Relaxed structures: InP

Films of InP with (110) faces were cut to different thicknesses. Each has the bulk's composition, and bare surfaces. The in-plane lattice was held at the bulk's, and all atoms relaxed.

The (110) surface of InP (F-43m), 6.2 Å film, relaxed in LDA (Quantum ESPRESSO):
6
Lattice="4.1171 0 0 0 5.8225 0 0 0 17.1248" pbc="T T F"
P 0 4.391 6.276
In 2.059 3.116 6.856
P 2.059 1.249 8.562
In 0 5.571 8.562
In 2.059 3.116 10.269
P 0 4.391 10.849

The (110) surface of InP (F-43m), 8.2 Å film, relaxed in LDA (Quantum ESPRESSO):
8
Lattice="4.1171 0 0 0 5.8225 0 0 0 19.1872" pbc="T T F"
P 0 4.383 6.258
In 2.059 3.177 6.978
In 0 5.681 8.43
P 2.059 1.316 8.631
P 0 4.227 10.556
In 2.059 2.77 10.757
In 0 0.265 12.209
P 2.059 1.472 12.929

The (110) surface of InP (F-43m), 10.3 Å film, relaxed in LDA (Quantum ESPRESSO):
10
Lattice="4.1171 0 0 0 5.8225 0 0 0 21.2496" pbc="T T F"
P 0 4.437 6.281
In 2.059 3.211 6.944
In 0 5.684 8.494
P 2.059 1.322 8.569
In 2.059 2.8 10.625
P 0 4.282 10.625
P 2.059 1.322 12.68
In 0 5.684 12.755
In 2.059 3.211 14.305
P 0 4.437 14.969

The (110) surface of InP (F-43m), 12.4 Å film, relaxed in LDA (Quantum ESPRESSO):
12
Lattice="4.1171 0 0 0 5.8225 0 0 0 23.312" pbc="T T F"
P 0 4.441 6.27
In 2.059 3.226 6.962
In 0 5.717 8.462
P 2.059 1.349 8.601
P 0 4.284 10.576
In 2.059 2.817 10.68
In 0 5.728 12.632
P 2.059 1.373 12.736
P 0 4.26 14.711
In 2.059 2.806 14.85
In 0 0.315 16.35
P 2.059 1.53 17.042
